Relaxed structures: V5Mo3

Films of V5Mo3 with (110) faces were cut to different thicknesses. Each has the bulk's composition, and bare surfaces. The in-plane lattice was held at the bulk's, and all atoms relaxed.

V5Mo3 (P4/mmm), relaxed in r2SCAN+rVV10:
{"group": "P4/mmm", "cell": {"a": 3.037, "c": 12.077}, "sites": [["Mo", "1b", 0, 0, 0.5], ["Mo", "2h", 0.5, 0.5, 0.1272], ["V", "1a", 0, 0, 0], ["V", "2g", 0, 0, 0.2503], ["V", "2h", 0.5, 0.5, 0.3758]]}

The (110) surface of V5Mo3 (P4/mmm), 4.3 Å film, relaxed in r2SCAN:
16
Lattice="12.1029 0 0 0 4.3062 0 0 0 15.1353" pbc="T T F"
Mo 1.551 0 6.495
Mo 10.552 0 6.495
Mo 6.051 2.153 6.474
V 2.975 2.153 6.642
V 9.128 2.153 6.642
V 4.58 0 6.699
V 7.523 0 6.699
V 0 2.153 6.698
V 0 0 8.437
V 4.58 2.153 8.436
V 7.523 2.153 8.436
V 2.975 0 8.493
V 9.128 0 8.493
Mo 1.551 2.153 8.64
Mo 10.552 2.153 8.64
Mo 6.051 0 8.661

The (110) surface of V5Mo3 (P4/mmm), 4.3 Å film, relaxed in PBEsol:
16
Lattice="12.0258 0 0 0 4.2743 0 0 0 15.1353" pbc="T T F"
Mo 1.534 0 6.51
Mo 10.492 0 6.51
Mo 6.013 2.137 6.497
V 2.967 2.137 6.637
V 9.059 2.137 6.637
V 4.541 0 6.68
V 7.485 0 6.68
V 0 2.137 6.678
V 0 0 8.457
V 2.967 0 8.498
V 9.059 0 8.498
V 4.541 2.137 8.455
V 7.485 2.137 8.455
Mo 6.013 0 8.639
Mo 1.534 2.137 8.625
Mo 10.492 2.137 8.625

The (110) surface of V5Mo3 (P4/mmm), 4.3 Å film, relaxed in r2SCAN+rVV10:
16
Lattice="12.0763 0 0 0 4.2954 0 0 0 15.1353" pbc="T T F"
Mo 1.545 0 6.493
Mo 10.531 0 6.493
Mo 6.038 2.148 6.474
V 2.972 2.148 6.637
V 9.104 2.148 6.637
V 4.568 0 6.689
V 7.509 0 6.689
V 0 2.148 6.69
V 0 0 8.446
V 4.568 2.148 8.447
V 7.509 2.148 8.447
V 2.972 0 8.499
V 9.104 0 8.499
Mo 1.545 2.148 8.643
Mo 10.531 2.148 8.643
Mo 6.038 0 8.661

The (110) surface of V5Mo3 (P4/mmm), 6.4 Å film, relaxed in r2SCAN:
24
Lattice="12.1029 0 0 0 4.3062 0 0 0 17.2706" pbc="T T F"
Mo 1.55 0 6.472
Mo 10.553 0 6.472
Mo 6.051 2.153 6.468
V 4.568 0 6.584
V 7.535 0 6.584
V 0 2.153 6.58
V 3.004 2.153 6.567
V 9.099 2.153 6.567
V 0 0 8.635
V 3.019 0 8.635
Mo 6.051 0 8.635
V 9.084 0 8.635
Mo 1.534 2.153 8.635
V 4.551 2.153 8.635
V 7.552 2.153 8.635
Mo 10.569 2.153 8.635
V 4.568 0 10.687
V 7.535 0 10.687
V 0 2.153 10.69
V 3.004 2.153 10.704
V 9.099 2.153 10.704
Mo 1.55 0 10.799
Mo 10.553 0 10.799
Mo 6.051 2.153 10.803

The (110) surface of V5Mo3 (P4/mmm), 6.4 Å film, relaxed in PBEsol:
24
Lattice="12.0258 0 0 0 4.2743 0 0 0 17.2706" pbc="T T F"
Mo 1.538 0 6.492
Mo 10.488 0 6.492
Mo 6.013 2.137 6.492
V 4.533 0 6.595
V 7.492 0 6.595
V 0 2.137 6.591
V 2.992 2.137 6.581
V 9.034 2.137 6.581
V 0 0 8.635
V 3.003 0 8.635
Mo 6.013 0 8.635
V 9.023 0 8.635
Mo 1.524 2.137 8.635
V 4.519 2.137 8.635
V 7.507 2.137 8.635
Mo 10.502 2.137 8.635
V 4.533 0 10.676
V 7.492 0 10.676
V 0 2.137 10.68
V 2.992 2.137 10.689
V 9.034 2.137 10.689
Mo 1.538 0 10.779
Mo 10.488 0 10.779
Mo 6.013 2.137 10.779

The (110) surface of V5Mo3 (P4/mmm), 6.4 Å film, relaxed in r2SCAN+rVV10:
24
Lattice="12.0763 0 0 0 4.2954 0 0 0 17.2706" pbc="T T F"
Mo 1.546 0 6.472
Mo 10.531 0 6.472
Mo 6.038 2.148 6.468
V 4.556 0 6.584
V 7.52 0 6.584
V 0 2.148 6.579
V 3 2.148 6.567
V 9.077 2.148 6.567
V 0 0 8.635
V 3.013 0 8.635
Mo 6.038 0 8.635
V 9.063 0 8.635
Mo 1.53 2.148 8.635
V 4.54 2.148 8.635
V 7.536 2.148 8.635
Mo 10.547 2.148 8.635
V 4.556 0 10.686
V 7.52 0 10.686
V 0 2.148 10.692
V 3 2.148 10.703
V 9.077 2.148 10.703
Mo 1.546 0 10.799
Mo 10.531 0 10.799
Mo 6.038 2.148 10.802

The (110) surface of V5Mo3 (P4/mmm), 8.5 Å film, relaxed in r2SCAN:
32
Lattice="12.1029 0 0 0 4.3062 0 0 0 19.4059" pbc="T T F"
Mo 1.546 0 6.479
Mo 10.557 0 6.479
Mo 6.051 2.153 6.494
V 4.57 0 6.635
V 7.533 0 6.635
V 0 2.153 6.596
V 2.993 2.153 6.615
V 9.11 2.153 6.615
V 0 0 8.599
V 3.022 0 8.614
Mo 6.051 0 8.635
V 9.081 0 8.614
Mo 1.528 2.153 8.623
V 4.542 2.153 8.612
V 7.561 2.153 8.612
Mo 10.575 2.153 8.623
Mo 1.528 0 10.783
V 4.542 0 10.794
V 7.561 0 10.794
Mo 10.575 0 10.783
V 0 2.153 10.807
V 3.022 2.153 10.791
Mo 6.051 2.153 10.771
V 9.081 2.153 10.791
V 0 0 12.81
V 2.993 0 12.791
V 9.11 0 12.791
V 4.57 2.153 12.771
V 7.533 2.153 12.771
Mo 6.051 0 12.912
Mo 1.546 2.153 12.927
Mo 10.557 2.153 12.927

The (110) surface of V5Mo3 (P4/mmm), 8.5 Å film, relaxed in PBEsol:
32
Lattice="12.0258 0 0 0 4.2743 0 0 0 19.4059" pbc="T T F"
Mo 1.531 0 6.504
Mo 10.495 0 6.504
Mo 6.013 2.137 6.519
V 4.532 0 6.647
V 7.494 0 6.647
V 0 2.137 6.612
V 2.984 2.137 6.628
V 9.042 2.137 6.628
V 0 0 8.605
V 3.006 0 8.621
Mo 6.013 0 8.64
V 9.02 0 8.621
Mo 1.521 2.137 8.631
V 4.512 2.137 8.618
V 7.514 2.137 8.618
Mo 10.505 2.137 8.631
Mo 1.521 0 10.775
V 4.512 0 10.788
V 7.514 0 10.788
Mo 10.505 0 10.775
V 0 2.137 10.8
V 3.006 2.137 10.785
Mo 6.013 2.137 10.766
V 9.02 2.137 10.785
V 0 0 12.794
V 2.984 0 12.778
V 9.042 0 12.778
V 4.532 2.137 12.759
V 7.494 2.137 12.759
Mo 6.013 0 12.886
Mo 1.531 2.137 12.902
Mo 10.495 2.137 12.902

The (110) surface of V5Mo3 (P4/mmm), 8.5 Å film, relaxed in r2SCAN+rVV10:
32
Lattice="12.0763 0 0 0 4.2954 0 0 0 19.4059" pbc="T T F"
Mo 1.542 0 6.479
Mo 10.534 0 6.479
Mo 6.038 2.148 6.493
V 4.558 0 6.634
V 7.518 0 6.634
V 0 2.148 6.594
V 2.988 2.148 6.614
V 9.088 2.148 6.614
V 0 0 8.602
V 3.016 0 8.618
Mo 6.038 0 8.636
V 9.061 0 8.618
Mo 1.525 2.148 8.625
V 4.532 2.148 8.616
V 7.545 2.148 8.616
Mo 10.552 2.148 8.625
Mo 1.525 0 10.781
V 4.532 0 10.79
V 7.545 0 10.79
Mo 10.552 0 10.781
V 0 2.148 10.804
V 3.016 2.148 10.788
Mo 6.038 2.148 10.77
V 9.061 2.148 10.788
V 0 0 12.812
V 2.988 0 12.792
V 9.088 0 12.792
V 4.558 2.148 12.772
V 7.518 2.148 12.772
Mo 6.038 0 12.913
Mo 1.542 2.148 12.927
Mo 10.534 2.148 12.927

The (110) surface of V5Mo3 (P4/mmm), 10.7 Å film, relaxed in r2SCAN:
40
Lattice="12.1029 0 0 0 4.3062 0 0 0 21.5412" pbc="T T F"
Mo 1.549 0 6.46
Mo 10.554 0 6.46
Mo 6.051 2.153 6.471
V 4.576 0 6.614
V 7.527 0 6.614
V 0 2.153 6.57
V 2.992 2.153 6.595
V 9.111 2.153 6.595
V 0 0 8.596
V 3.019 0 8.622
Mo 6.051 0 8.63
V 9.084 0 8.622
Mo 1.529 2.153 8.611
V 4.546 2.153 8.618
V 7.557 2.153 8.618
Mo 10.574 2.153 8.611
Mo 1.537 0 10.771
V 4.545 0 10.771
V 7.558 0 10.771
Mo 10.566 0 10.771
V 0 2.153 10.771
V 3.028 2.153 10.771
Mo 6.051 2.153 10.771
V 9.075 2.153 10.771
V 0 0 12.945
V 3.019 0 12.92
Mo 6.051 0 12.911
V 9.084 0 12.92
Mo 1.529 2.153 12.93
V 4.546 2.153 12.923
V 7.557 2.153 12.923
Mo 10.574 2.153 12.93
V 4.576 0 14.927
V 7.527 0 14.927
V 2.992 2.153 14.947
V 9.111 2.153 14.947
V 0 2.153 14.971
Mo 1.549 0 15.081
Mo 10.554 0 15.081
Mo 6.051 2.153 15.071

The (110) surface of V5Mo3 (P4/mmm), 10.7 Å film, relaxed in PBEsol:
40
Lattice="12.0258 0 0 0 4.2743 0 0 0 21.5412" pbc="T T F"
Mo 1.536 0 6.491
Mo 10.49 0 6.491
Mo 6.013 2.137 6.503
V 4.538 0 6.632
V 7.488 0 6.632
V 0 2.137 6.595
V 2.984 2.137 6.616
V 9.042 2.137 6.616
V 0 0 8.61
V 3.004 0 8.634
Mo 6.013 0 8.642
V 9.022 0 8.634
Mo 1.521 2.137 8.626
V 4.515 2.137 8.63
V 7.511 2.137 8.63
Mo 10.505 2.137 8.626
Mo 1.529 0 10.771
V 4.513 0 10.771
V 7.512 0 10.771
Mo 10.497 0 10.771
V 0 2.137 10.771
V 3.011 2.137 10.771
Mo 6.013 2.137 10.771
V 9.015 2.137 10.771
V 0 0 12.931
V 3.004 0 12.908
Mo 6.013 0 12.899
V 9.022 0 12.908
Mo 1.521 2.137 12.916
V 4.515 2.137 12.911
V 7.511 2.137 12.911
Mo 10.505 2.137 12.916
V 4.538 0 14.91
V 7.488 0 14.91
V 0 2.137 14.946
V 2.984 2.137 14.925
V 9.042 2.137 14.925
Mo 1.536 0 15.05
Mo 10.49 0 15.05
Mo 6.013 2.137 15.038

The (110) surface of V5Mo3 (P4/mmm), 10.7 Å film, relaxed in r2SCAN+rVV10:
40
Lattice="12.0763 0 0 0 4.2954 0 0 0 21.5412" pbc="T T F"
Mo 1.545 0 6.463
Mo 10.531 0 6.463
Mo 6.038 2.148 6.474
V 4.564 0 6.616
V 7.513 0 6.616
V 0 2.148 6.573
V 2.989 2.148 6.597
V 9.088 2.148 6.597
V 0 0 8.601
V 3.013 0 8.626
Mo 6.038 0 8.634
V 9.063 0 8.626
Mo 1.526 2.148 8.615
V 4.536 2.148 8.623
V 7.54 2.148 8.623
Mo 10.55 2.148 8.615
Mo 1.534 0 10.771
V 4.534 0 10.771
V 7.543 0 10.771
Mo 10.543 0 10.771
V 0 2.148 10.771
V 3.022 2.148 10.771
Mo 6.038 2.148 10.771
V 9.054 2.148 10.771
V 0 0 12.94
V 3.013 0 12.915
Mo 6.038 0 12.907
V 9.063 0 12.915
Mo 1.526 2.148 12.926
V 4.536 2.148 12.918
V 7.54 2.148 12.918
Mo 10.55 2.148 12.926
V 4.564 0 14.925
V 7.513 0 14.925
V 2.989 2.148 14.944
V 9.088 2.148 14.944
V 0 2.148 14.968
Mo 1.545 0 15.078
Mo 10.531 0 15.078
Mo 6.038 2.148 15.067
